Relaxed structures: Na3Ba3As2Bi

In Na3Ba3As2Bi at 3 GPa, every As atom was replaced by P or Sb. Each began in the structure of Na3Ba3As2Bi, and the atoms and the lattice relaxed at 3 GPa within its symmetry.

Na3Ba3As2Bi (P-62m), at 3 GPa, relaxed in PBEsol (VASP):
{"group": "P-62m", "cell": {"a": 7.916, "c": 4.764}, "sites": [["As", "2c", "1/3", "2/3", 0], ["Ba", "3g", 0, 0.566, 0.5], ["Bi", "1b", 0, 0, 0.5], ["Na", "3f", 0, 0.2513, 0]]}

Na3Ba3As2Bi (P-62m), at 3 GPa, relaxed in WC (GPAW):
{"group": "P-62m", "cell": {"a": 7.945, "c": 4.775}, "sites": [["As", "2c", "1/3", "2/3", 0], ["Ba", "3g", 0, 0.5666, 0.5], ["Bi", "1b", 0, 0, 0.5], ["Na", "3f", 0, 0.2513, 0]]}

Na3Ba3As2Bi (P-62m), at 3 GPa, relaxed in vdW-DF3-opt2 (Quantum ESPRESSO):
{"group": "P-62m", "cell": {"a": 7.935, "c": 4.783}, "sites": [["As", "2c", "1/3", "2/3", 0], ["Ba", "3g", 0, 0.5651, 0.5], ["Bi", "1b", 0, 0, 0.5], ["Na", "3f", 0, 0.2512, 0]]}

Na3Ba3As2Bi (P-62m), at 3 GPa, relaxed in TPSSh (VASP):
{"group": "P-62m", "cell": {"a": 8.013, "c": 4.817}, "sites": [["As", "2c", "1/3", "2/3", 0], ["Ba", "3g", 0, 0.5658, 0.5], ["Bi", "1b", 0, 0, 0.5], ["Na", "3f", 0, 0.2518, 0]]}

Na3Ba3As2Bi (P-62m), at 3 GPa, relaxed in LDA (SIESTA):
{"group": "P-62m", "cell": {"a": 7.856, "c": 4.726}, "sites": [["As", "2c", "1/3", "2/3", 0], ["Ba", "3g", 0, 0.566, 0.5], ["Bi", "1b", 0, 0, 0.5], ["Na", "3f", 0, 0.2511, 0]]}

Na3Ba3P2Bi (P-62m), at 3 GPa, relaxed in HSE06 (VASP):
{"group": "P-62m", "cell": {"a": 7.91, "c": 4.723}, "sites": [["Ba", "3g", 0, 0.5634, 0.5], ["Bi", "1b", 0, 0, 0.5], ["Na", "3f", 0, 0.255, 0], ["P", "2c", "1/3", "2/3", 0]]}

Na3Ba3P2Bi (P-62m), at 3 GPa, relaxed in PBEsol (VASP):
{"group": "P-62m", "cell": {"a": 7.819, "c": 4.694}, "sites": [["Ba", "3g", 0, 0.5633, 0.5], ["Bi", "1b", 0, 0, 0.5], ["Na", "3f", 0, 0.2555, 0], ["P", "2c", "1/3", "2/3", 0]]}

Na3Ba3P2Bi (P-62m), at 3 GPa, relaxed in r2SCAN (VASP):
{"group": "P-62m", "cell": {"a": 7.901, "c": 4.745}, "sites": [["Ba", "3g", 0, 0.5627, 0.5], ["Bi", "1b", 0, 0, 0.5], ["Na", "3f", 0, 0.2558, 0], ["P", "2c", "1/3", "2/3", 0]]}

Na3Ba3P2Bi (P-62m), at 3 GPa, relaxed in WC (GPAW):
{"group": "P-62m", "cell": {"a": 7.85, "c": 4.706}, "sites": [["Ba", "3g", 0, 0.564, 0.5], ["Bi", "1b", 0, 0, 0.5], ["Na", "3f", 0, 0.2556, 0], ["P", "2c", "1/3", "2/3", 0]]}

Na3Ba3P2Bi (P-62m), at 3 GPa, relaxed in vdW-DF3-opt2 (Quantum ESPRESSO):
{"group": "P-62m", "cell": {"a": 7.85, "c": 4.72}, "sites": [["Ba", "3g", 0, 0.5627, 0.5], ["Bi", "1b", 0, 0, 0.5], ["Na", "3f", 0, 0.2547, 0], ["P", "2c", "1/3", "2/3", 0]]}

Na3Ba3P2Bi (P-62m), at 3 GPa, relaxed in TPSSh (VASP):
{"group": "P-62m", "cell": {"a": 7.913, "c": 4.748}, "sites": [["Ba", "3g", 0, 0.5627, 0.5], ["Bi", "1b", 0, 0, 0.5], ["Na", "3f", 0, 0.255, 0], ["P", "2c", "1/3", "2/3", 0]]}

Na3Ba3P2Bi (P-62m), at 3 GPa, relaxed in LDA (SIESTA):
{"group": "P-62m", "cell": {"a": 7.767, "c": 4.656}, "sites": [["Ba", "3g", 0, 0.5636, 0.5], ["Bi", "1b", 0, 0, 0.5], ["Na", "3f", 0, 0.255, 0], ["P", "2c", "1/3", "2/3", 0]]}

Na3Ba3Sb2Bi (P-62m), at 3 GPa, relaxed in HSE06 (VASP):
{"group": "P-62m", "cell": {"a": 8.266, "c": 4.976}, "sites": [["Ba", "3g", 0, 0.5757, 0.5], ["Bi", "1b", 0, 0, 0.5], ["Na", "3f", 0, 0.2422, 0], ["Sb", "2c", "1/3", "2/3", 0]]}

Na3Ba3Sb2Bi (P-62m), at 3 GPa, relaxed in PBEsol (VASP):
{"group": "P-62m", "cell": {"a": 8.16, "c": 4.944}, "sites": [["Ba", "3g", 0, 0.5747, 0.5], ["Bi", "1b", 0, 0, 0.5], ["Na", "3f", 0, 0.2424, 0], ["Sb", "2c", "1/3", "2/3", 0]]}

Na3Ba3Sb2Bi (P-62m), at 3 GPa, relaxed in r2SCAN (VASP):
{"group": "P-62m", "cell": {"a": 8.275, "c": 4.984}, "sites": [["Ba", "3g", 0, 0.5757, 0.5], ["Bi", "1b", 0, 0, 0.5], ["Na", "3f", 0, 0.2421, 0], ["Sb", "2c", "1/3", "2/3", 0]]}

Na3Ba3Sb2Bi (P-62m), at 3 GPa, relaxed in WC (GPAW):
{"group": "P-62m", "cell": {"a": 8.181, "c": 4.947}, "sites": [["Ba", "3g", 0, 0.5753, 0.5], ["Bi", "1b", 0, 0, 0.5], ["Na", "3f", 0, 0.2428, 0], ["Sb", "2c", "1/3", "2/3", 0]]}

Na3Ba3Sb2Bi (P-62m), at 3 GPa, relaxed in vdW-DF3-opt2 (Quantum ESPRESSO):
{"group": "P-62m", "cell": {"a": 8.186, "c": 4.965}, "sites": [["Ba", "3g", 0, 0.5743, 0.5], ["Bi", "1b", 0, 0, 0.5], ["Na", "3f", 0, 0.2424, 0], ["Sb", "2c", "1/3", "2/3", 0]]}

Na3Ba3Sb2Bi (P-62m), at 3 GPa, relaxed in TPSSh (VASP):
{"group": "P-62m", "cell": {"a": 8.266, "c": 5.002}, "sites": [["Ba", "3g", 0, 0.5743, 0.5], ["Bi", "1b", 0, 0, 0.5], ["Na", "3f", 0, 0.2414, 0], ["Sb", "2c", "1/3", "2/3", 0]]}

Na3Ba3Sb2Bi (P-62m), at 3 GPa, relaxed in LDA (SIESTA):
{"group": "P-62m", "cell": {"a": 8.086, "c": 4.902}, "sites": [["Ba", "3g", 0, 0.5747, 0.5], ["Bi", "1b", 0, 0, 0.5], ["Na", "3f", 0, 0.2423, 0], ["Sb", "2c", "1/3", "2/3", 0]]}
